Relaxed structures: MoPI

The amount of Se in MoPI was varied, by putting it in place of one I atom in cells of 24 and 12 atoms. In each cell the atoms and the lattice relaxed.

Se substituting for I in MoPI (P63mc), 12.5% Se, relaxed in PBE+D3(BJ) (VASP):
{"group": "P3m1", "cell": {"a": 6.643, "c": 12.348}, "sites": [["I", "1c", "2/3", "1/3", 0.1018], ["I", "3d", 0.0004, 0.5002, 0.6012], ["I", "3d", 0.1668, 0.3336, 0.1006], ["Mo", "1a", 0, 0, 0.2629], ["Mo", "1c", "2/3", "1/3", 0.7624], ["Mo", "3d", 0.0014, 0.5007, 0.2629], ["Mo", "3d", 0.1655, 0.331, 0.7619], ["P", "1a", 0, 0, 0.8846], ["P", "1c", "2/3", "1/3", 0.3834], ["P", "3d", 0.1659, 0.3318, 0.3847], ["P", "3d", 0.5011, 0.0023, 0.8821], ["Se", "1a", 0, 0, 0.6248]]}

Se substituting for I in MoPI (P63mc), 25% Se, relaxed in PBE+D3(BJ) (VASP):
12
Lattice="3.314 0 0 -1.657 2.87 0 0 0 24.4984" pbc="T T T"
I 1.657 0.957 1.325
Mo 0 1.913 3.326
P 1.657 0.957 4.827
Se 0 1.913 7.56
Mo 1.657 0.957 9.245
P 0 1.913 10.719
I 1.657 0.957 13.39
Mo 0 1.913 15.414
P 1.657 0.957 16.897
I 0 1.913 19.592
Mo 1.657 0.957 21.598
P 0 1.913 23.098
